Relaxed structures: W3MoSe6Te2

Biaxial strain was applied to W3MoSe6Te2 in the (0001) plane. Positive strain is tensile. The atoms and the rest of the lattice relaxed, so that the only stress is the imposed one.

W3MoSe6Te2 (P3m1), relaxed in LDA (SIESTA):
{"group": "P3m1", "cell": {"a": 3.327, "c": 25.836}, "sites": [["Mo", "1b", "1/3", "2/3", 0.8784], ["Se", "1b", "1/3", "2/3", 0.0571], ["Se", "1b", "1/3", "2/3", 0.1861], ["Se", "1b", "1/3", "2/3", 0.7], ["Se", "1c", "2/3", "1/3", 0.2999], ["Se", "1c", "2/3", "1/3", 0.8142], ["Se", "1c", "2/3", "1/3", 0.9427], ["Te", "1b", "1/3", "2/3", 0.5623], ["Te", "1c", "2/3", "1/3", 0.4377], ["W", "1b", "1/3", "2/3", 0.364], ["W", "1c", "2/3", "1/3", 0.1216], ["W", "1c", "2/3", "1/3", 0.6359]]}

W3MoSe6Te2 (P3m1), -1.5% biaxial strain in the (0001) plane, relaxed in PBE+D3(BJ) (VASP):
{"group": "P3m1", "cell": {"a": 3.283, "c": 26.205}, "sites": [["Mo", "1b", "1/3", "2/3", 0.8782], ["Se", "1b", "1/3", "2/3", 0.0572], ["Se", "1b", "1/3", "2/3", 0.1858], ["Se", "1b", "1/3", "2/3", 0.6996], ["Se", "1c", "2/3", "1/3", 0.3008], ["Se", "1c", "2/3", "1/3", 0.8143], ["Se", "1c", "2/3", "1/3", 0.942], ["Te", "1b", "1/3", "2/3", 0.562], ["Te", "1c", "2/3", "1/3", 0.4383], ["W", "1b", "1/3", "2/3", 0.3647], ["W", "1c", "2/3", "1/3", 0.1215], ["W", "1c", "2/3", "1/3", 0.6357]]}

W3MoSe6Te2 (P3m1), -1.5% biaxial strain in the (0001) plane, relaxed in LDA (SIESTA):
{"group": "P3m1", "cell": {"a": 3.275, "c": 26.038}, "sites": [["Mo", "1b", "1/3", "2/3", 0.8785], ["Se", "1b", "1/3", "2/3", 0.0568], ["Se", "1b", "1/3", "2/3", 0.1864], ["Se", "1b", "1/3", "2/3", 0.7003], ["Se", "1c", "2/3", "1/3", 0.2996], ["Se", "1c", "2/3", "1/3", 0.814], ["Se", "1c", "2/3", "1/3", 0.943], ["Te", "1b", "1/3", "2/3", 0.5619], ["Te", "1c", "2/3", "1/3", 0.438], ["W", "1b", "1/3", "2/3", 0.364], ["W", "1c", "2/3", "1/3", 0.1216], ["W", "1c", "2/3", "1/3", 0.6359]]}

W3MoSe6Te2 (P3m1), -0.75% biaxial strain in the (0001) plane, relaxed in PBE+D3(BJ) (VASP):
{"group": "P3m1", "cell": {"a": 3.308, "c": 26.125}, "sites": [["Mo", "1b", "1/3", "2/3", 0.8782], ["Se", "1b", "1/3", "2/3", 0.0573], ["Se", "1b", "1/3", "2/3", 0.1857], ["Se", "1b", "1/3", "2/3", 0.6994], ["Se", "1c", "2/3", "1/3", 0.301], ["Se", "1c", "2/3", "1/3", 0.8144], ["Se", "1c", "2/3", "1/3", 0.9419], ["Te", "1b", "1/3", "2/3", 0.5623], ["Te", "1c", "2/3", "1/3", 0.4381], ["W", "1b", "1/3", "2/3", 0.3647], ["W", "1c", "2/3", "1/3", 0.1215], ["W", "1c", "2/3", "1/3", 0.6357]]}

W3MoSe6Te2 (P3m1), -0.75% biaxial strain in the (0001) plane, relaxed in LDA (SIESTA):
{"group": "P3m1", "cell": {"a": 3.3, "c": 25.936}, "sites": [["Mo", "1b", "1/3", "2/3", 0.8785], ["Se", "1b", "1/3", "2/3", 0.0569], ["Se", "1b", "1/3", "2/3", 0.1862], ["Se", "1b", "1/3", "2/3", 0.7002], ["Se", "1c", "2/3", "1/3", 0.2997], ["Se", "1c", "2/3", "1/3", 0.8141], ["Se", "1c", "2/3", "1/3", 0.9429], ["Te", "1b", "1/3", "2/3", 0.5621], ["Te", "1c", "2/3", "1/3", 0.4378], ["W", "1b", "1/3", "2/3", 0.364], ["W", "1c", "2/3", "1/3", 0.1216], ["W", "1c", "2/3", "1/3", 0.636]]}

W3MoSe6Te2 (P3m1), +0.75% biaxial strain in the (0001) plane, relaxed in PBE+D3(BJ) (VASP):
{"group": "P3m1", "cell": {"a": 3.358, "c": 25.967}, "sites": [["Mo", "1b", "1/3", "2/3", 0.8781], ["Se", "1b", "1/3", "2/3", 0.0577], ["Se", "1b", "1/3", "2/3", 0.1854], ["Se", "1b", "1/3", "2/3", 0.699], ["Se", "1c", "2/3", "1/3", 0.3013], ["Se", "1c", "2/3", "1/3", 0.8147], ["Se", "1c", "2/3", "1/3", 0.9416], ["Te", "1b", "1/3", "2/3", 0.5626], ["Te", "1c", "2/3", "1/3", 0.4377], ["W", "1b", "1/3", "2/3", 0.3647], ["W", "1c", "2/3", "1/3", 0.1215], ["W", "1c", "2/3", "1/3", 0.6357]]}

W3MoSe6Te2 (P3m1), +0.75% biaxial strain in the (0001) plane, relaxed in LDA (SIESTA):
{"group": "P3m1", "cell": {"a": 3.35, "c": 25.744}, "sites": [["Mo", "1b", "1/3", "2/3", 0.8785], ["Se", "1b", "1/3", "2/3", 0.0571], ["Se", "1b", "1/3", "2/3", 0.186], ["Se", "1b", "1/3", "2/3", 0.7], ["Se", "1c", "2/3", "1/3", 0.3], ["Se", "1c", "2/3", "1/3", 0.8143], ["Se", "1c", "2/3", "1/3", 0.9427], ["Te", "1b", "1/3", "2/3", 0.5625], ["Te", "1c", "2/3", "1/3", 0.4375], ["W", "1b", "1/3", "2/3", 0.364], ["W", "1c", "2/3", "1/3", 0.1216], ["W", "1c", "2/3", "1/3", 0.636]]}

W3MoSe6Te2 (P3m1), +1.5% biaxial strain in the (0001) plane, relaxed in PBE+D3(BJ) (VASP):
{"group": "P3m1", "cell": {"a": 3.383, "c": 25.887}, "sites": [["Mo", "1b", "1/3", "2/3", 0.8781], ["Se", "1b", "1/3", "2/3", 0.0579], ["Se", "1b", "1/3", "2/3", 0.1853], ["Se", "1b", "1/3", "2/3", 0.6988], ["Se", "1c", "2/3", "1/3", 0.3016], ["Se", "1c", "2/3", "1/3", 0.8147], ["Se", "1c", "2/3", "1/3", 0.9414], ["Te", "1b", "1/3", "2/3", 0.5628], ["Te", "1c", "2/3", "1/3", 0.4376], ["W", "1b", "1/3", "2/3", 0.3647], ["W", "1c", "2/3", "1/3", 0.1216], ["W", "1c", "2/3", "1/3", 0.6356]]}

W3MoSe6Te2 (P3m1), +1.5% biaxial strain in the (0001) plane, relaxed in LDA (SIESTA):
{"group": "P3m1", "cell": {"a": 3.375, "c": 25.652}, "sites": [["Mo", "1b", "1/3", "2/3", 0.8784], ["Se", "1b", "1/3", "2/3", 0.0573], ["Se", "1b", "1/3", "2/3", 0.1859], ["Se", "1b", "1/3", "2/3", 0.6998], ["Se", "1c", "2/3", "1/3", 0.3002], ["Se", "1c", "2/3", "1/3", 0.8143], ["Se", "1c", "2/3", "1/3", 0.9425], ["Te", "1b", "1/3", "2/3", 0.5626], ["Te", "1c", "2/3", "1/3", 0.4374], ["W", "1b", "1/3", "2/3", 0.364], ["W", "1c", "2/3", "1/3", 0.1216], ["W", "1c", "2/3", "1/3", 0.636]]}

W3MoSe6Te2 (P3m1), +1.5% biaxial strain in the (0001) plane, other dimensions held, relaxed in PBE+D3(BJ) (VASP):
{"group": "P3m1", "cell": {"a": 3.383, "c": 26.05}, "sites": [["Mo", "1b", "1/3", "2/3", 0.878], ["Se", "1b", "1/3", "2/3", 0.0583], ["Se", "1b", "1/3", "2/3", 0.185], ["Se", "1b", "1/3", "2/3", 0.6983], ["Se", "1c", "2/3", "1/3", 0.302], ["Se", "1c", "2/3", "1/3", 0.815], ["Se", "1c", "2/3", "1/3", 0.941], ["Te", "1b", "1/3", "2/3", 0.563], ["Te", "1c", "2/3", "1/3", 0.4373], ["W", "1b", "1/3", "2/3", 0.3649], ["W", "1c", "2/3", "1/3", 0.1216], ["W", "1c", "2/3", "1/3", 0.6355]]}

W3MoSe6Te2 (P3m1), +1.5% biaxial strain in the (0001) plane, other dimensions held, relaxed in LDA (SIESTA):
{"group": "P3m1", "cell": {"a": 3.375, "c": 25.85}, "sites": [["Mo", "1b", "1/3", "2/3", 0.8784], ["Se", "1b", "1/3", "2/3", 0.0579], ["Se", "1b", "1/3", "2/3", 0.1855], ["Se", "1b", "1/3", "2/3", 0.6992], ["Se", "1c", "2/3", "1/3", 0.3008], ["Se", "1c", "2/3", "1/3", 0.8147], ["Se", "1c", "2/3", "1/3", 0.942], ["Te", "1b", "1/3", "2/3", 0.5629], ["Te", "1c", "2/3", "1/3", 0.437], ["W", "1b", "1/3", "2/3", 0.3641], ["W", "1c", "2/3", "1/3", 0.1217], ["W", "1c", "2/3", "1/3", 0.6358]]}
